Relaxed structures: AsSe2

One point defect at a time was put into a sheet of AsSe2: As vacancy; Se vacancy (next to 1 As). The perfect cell has 30 atoms. Its lattice was held, and the atoms relaxed.

A sheet of AsSe2, relaxed in r2SCAN:
30
Lattice="9.6942 7.5785 0 -9.6942 7.5785 0 0 0 16.1653" pbc="T T F"
Se -1.939 3.862 6.545
Se 1.939 3.862 6.545
Se -3.878 11.441 6.545
Se 0 11.441 6.545
Se 3.878 11.441 6.545
Se -7.755 6.76 7.229
Se -3.878 6.76 7.229
Se 0 6.76 7.229
Se 3.878 6.76 7.229
Se 7.755 6.76 7.229
As 0 2.291 7.735
As -5.817 9.869 7.735
As -1.939 9.869 7.735
As 1.939 9.869 7.735
As 5.817 9.869 7.735
As -5.817 5.288 8.43
As -1.939 5.288 8.43
As 1.939 5.288 8.43
As 5.817 5.288 8.43
As 0 12.866 8.43
Se -7.755 8.397 8.937
Se -3.878 8.397 8.937
Se 0 8.397 8.937
Se 3.878 8.397 8.937
Se 7.755 8.397 8.937
Se -3.878 3.716 9.621
Se 0 3.716 9.621
Se 3.878 3.716 9.621
Se -1.939 11.295 9.621
Se 1.939 11.295 9.621

A sheet of AsSe2, relaxed in PBEsol:
30
Lattice="9.5727 7.4606 0 -9.5727 7.4606 0 0 0 16.1653" pbc="T T F"
Se -1.915 3.801 6.546
Se 1.915 3.801 6.546
Se -3.829 11.262 6.546
Se 0 11.262 6.546
Se 3.829 11.262 6.546
Se -7.658 6.65 7.216
Se -3.829 6.65 7.216
Se 0 6.65 7.216
Se 3.829 6.65 7.216
Se 7.658 6.65 7.216
As 0 2.24 7.721
As -5.744 9.7 7.721
As -1.915 9.7 7.721
As 1.915 9.7 7.721
As 5.744 9.7 7.721
As -5.744 5.221 8.444
As -1.915 5.221 8.444
As 1.915 5.221 8.444
As 5.744 5.221 8.444
As 0 12.681 8.444
Se -7.658 8.271 8.949
Se -3.829 8.271 8.949
Se 0 8.271 8.949
Se 3.829 8.271 8.949
Se 7.658 8.271 8.949
Se -3.829 3.659 9.619
Se 0 3.659 9.619
Se 3.829 3.659 9.619
Se -1.915 11.12 9.619
Se 1.915 11.12 9.619

A neutral As vacancy in a sheet of AsSe2, 30-atom cell, spin-polarized, relaxed in r2SCAN (doubtful: the result may have an error that comes from the set-up or the analysis):
29
Lattice="9.6942 7.5785 0 -9.6942 7.5785 0 0 0 16.1653" pbc="T T F"
Se -1.903 3.913 6.524
Se 1.903 3.913 6.524
Se -3.835 11.487 6.495
Se 3.835 11.487 6.495
Se 0 11.497 6.618
Se 0 6.717 7.105
Se -4.145 6.904 7.163
Se 4.145 6.904 7.163
Se -7.724 6.737 7.339
Se 7.724 6.737 7.339
As -6.244 9.971 7.646
As 6.244 9.971 7.646
As -2.038 9.859 7.67
As 2.038 9.859 7.67
As -5.762 5.347 8.335
As 5.762 5.347 8.335
As -1.742 5.178 8.545
As 1.742 5.178 8.545
As 0 12.55 8.711
Se 0 8.332 8.781
Se -3.785 8.347 8.947
Se 3.785 8.347 8.947
Se -7.777 8.43 8.906
Se 7.777 8.43 8.906
Se -3.645 3.678 9.62
Se 3.645 3.678 9.62
Se -1.92 11.118 9.67
Se 1.92 11.118 9.67
Se 0 4.04 9.779

A neutral As vacancy in a sheet of AsSe2, 30-atom cell, spin-polarized, relaxed in PBEsol (doubtful: the result may have an error that comes from the set-up or the analysis):
29
Lattice="9.5727 7.4606 0 -9.5727 7.4606 0 0 0 16.1653" pbc="T T F"
Se -2 4.003 6.459
Se 2 4.003 6.459
Se 0 11.221 6.579
Se -3.817 11.309 6.569
Se 3.817 11.309 6.569
Se 0 6.617 7.233
Se -7.586 6.598 7.286
Se 7.586 6.598 7.286
Se -3.891 6.679 7.309
Se 3.891 6.679 7.309
As -6.09 9.791 7.553
As 6.09 9.791 7.553
As -2.005 9.693 7.716
As 2.005 9.693 7.716
As -5.632 5.178 8.508
As 5.632 5.178 8.508
As 0 12.516 8.54
As -1.743 5.086 8.567
As 1.743 5.086 8.567
Se -7.999 8.422 8.678
Se 7.999 8.422 8.678
Se 0 8.251 8.921
Se -3.881 8.31 8.985
Se 3.881 8.31 8.985
Se -3.664 3.524 9.596
Se 3.664 3.524 9.596
Se 0 3.727 9.65
Se -1.905 11.027 9.67
Se 1.905 11.027 9.67

A neutral Se vacancy (next to 1 As) in a sheet of AsSe2, 30-atom cell, relaxed in r2SCAN (doubtful: the result may have an error that comes from the set-up or the analysis):
29
Lattice="9.6942 7.5785 0 -9.6942 7.5785 0 0 0 16.1653" pbc="T T F"
Se -1.853 3.81 6.249
Se 1.853 3.81 6.249
Se -3.815 11.435 6.567
Se 3.815 11.435 6.567
Se 0 11.571 6.625
Se 0 6.874 7.064
Se -3.822 6.735 7.205
Se 3.822 6.735 7.205
Se -7.803 6.816 7.402
Se 7.803 6.816 7.402
As 0 2.901 7.571
As -1.951 9.972 7.674
As 1.951 9.972 7.674
As -5.812 9.594 7.976
As 5.812 9.594 7.976
As -1.819 5.268 8.067
As 1.819 5.268 8.067
As -5.805 5.131 8.544
As 5.805 5.131 8.544
As 0 13.055 8.482
Se -3.816 8.345 8.932
Se 0 8.324 8.927
Se 3.816 8.345 8.932
Se -7.611 8.398 9.159
Se 7.611 8.398 9.159
Se -3.836 3.688 9.631
Se 3.836 3.688 9.631
Se -2.025 11.248 9.663
Se 2.025 11.248 9.663

A neutral Se vacancy (next to 1 As) in a sheet of AsSe2, 30-atom cell, relaxed in PBEsol (doubtful: the result may have an error that comes from the set-up or the analysis):
29
Lattice="9.5727 7.4606 0 -9.5727 7.4606 0 0 0 16.1653" pbc="T T F"
Se -1.86 3.67 6.386
Se 1.86 3.67 6.386
Se -3.835 11.293 6.56
Se 0 11.328 6.582
Se 3.835 11.293 6.56
Se 0 6.669 7.04
Se -3.767 6.629 7.302
Se 3.767 6.629 7.302
Se -7.65 6.685 7.329
Se 7.65 6.685 7.329
As -1.923 9.744 7.672
As 1.923 9.744 7.672
As 0 2.616 7.784
As -5.758 9.591 7.804
As 5.758 9.591 7.804
As -1.826 5.105 8.235
As 1.826 5.105 8.235
As -5.758 5.201 8.482
As 5.758 5.201 8.482
As 0 12.703 8.516
Se 0 8.211 8.841
Se -7.596 8.334 9.035
Se -3.799 8.305 8.981
Se 3.799 8.305 8.981
Se 7.596 8.334 9.035
Se -3.742 3.652 9.609
Se 3.742 3.652 9.609
Se -1.914 11.089 9.626
Se 1.914 11.089 9.626
